Relaxed structures: NiAgCu3

In NiAgCu3, a fraction x of the Ag atoms was replaced by Al. Every composition used one cell of 15 atoms with 3 of these sites, and the atoms and the lattice relaxed.

NiAgCu3 (Cm), spin-polarized, relaxed in r2SCAN:
{"group": "Cm", "cell": {"a": 4.545, "b": 2.625, "c": 10.594, "beta": 98.25}, "sites": [["Ag", "2a", 0.3991, 0, 0.1976], ["Cu", "2a", 0.0992, 0.5, 0.7973], ["Cu", "2a", 0.202, 0, 0.606], ["Cu", "2a", 0.3051, 0.5, 0.4156], ["Ni", "2a", 0.4946, 0.5, 0.9835]]}

NiAgCu3 (Cm), spin-polarized, relaxed in PBEsol:
{"group": "Cm", "cell": {"a": 4.521, "b": 2.613, "c": 10.518, "beta": 98.22}, "sites": [["Ag", "2a", 0.101, 0.5, 0.8025], ["Cu", "2a", 0.1952, 0, 0.5856], ["Cu", "2a", 0.2981, 0.5, 0.3943], ["Cu", "2a", 0.4007, 0, 0.2022], ["Ni", "2a", 0.005, 0, 0.0154]]}

Ni3Al2AgCu9 (Cm), relaxed in PBEsol:
{"group": "Cm", "cell": {"a": 4.49, "b": 7.752, "c": 10.36, "beta": 98.6}, "sites": [["Ag", "2a", 0.2648, 0, 0.7964], ["Al", "4b", 0.2706, 0.3333, 0.8129], ["Cu", "2a", 0.0668, 0, 0.199], ["Cu", "2a", 0.3523, 0.5, 0.5926], ["Cu", "2a", 0.4648, 0, 0.3954], ["Cu", "4b", 0.0661, 0.3335, 0.1987], ["Cu", "4b", 0.3712, 0.1726, 0.5928], ["Cu", "4b", 0.466, 0.3337, 0.3958], ["Ni", "2a", 0.1739, 0.5, 0.0054], ["Ni", "4b", 0.1647, 0.17, 0.0054]]}

NiAlCu3 (Cm), relaxed in r2SCAN:
{"group": "Cm", "cell": {"a": 4.513, "b": 2.606, "c": 10.188, "beta": 98.55}, "sites": [["Al", "2a", 0.1025, 0.5, 0.8079], ["Cu", "2a", 0.1997, 0, 0.6002], ["Cu", "2a", 0.2993, 0.5, 0.3976], ["Cu", "2a", 0.399, 0, 0.1968], ["Ni", "2a", 0.4995, 0.5, 0.9975]]}

NiAlCu3 (Cm), relaxed in PBEsol:
{"group": "Cm", "cell": {"a": 4.502, "b": 2.6, "c": 10.153, "beta": 98.53}, "sites": [["Al", "2a", 0.3976, 0, 0.1923], ["Cu", "2a", 0.1009, 0.5, 0.803], ["Cu", "2a", 0.2008, 0, 0.6025], ["Cu", "2a", 0.3003, 0.5, 0.4003], ["Ni", "2a", 0.0004, 0, 0.0019]]}
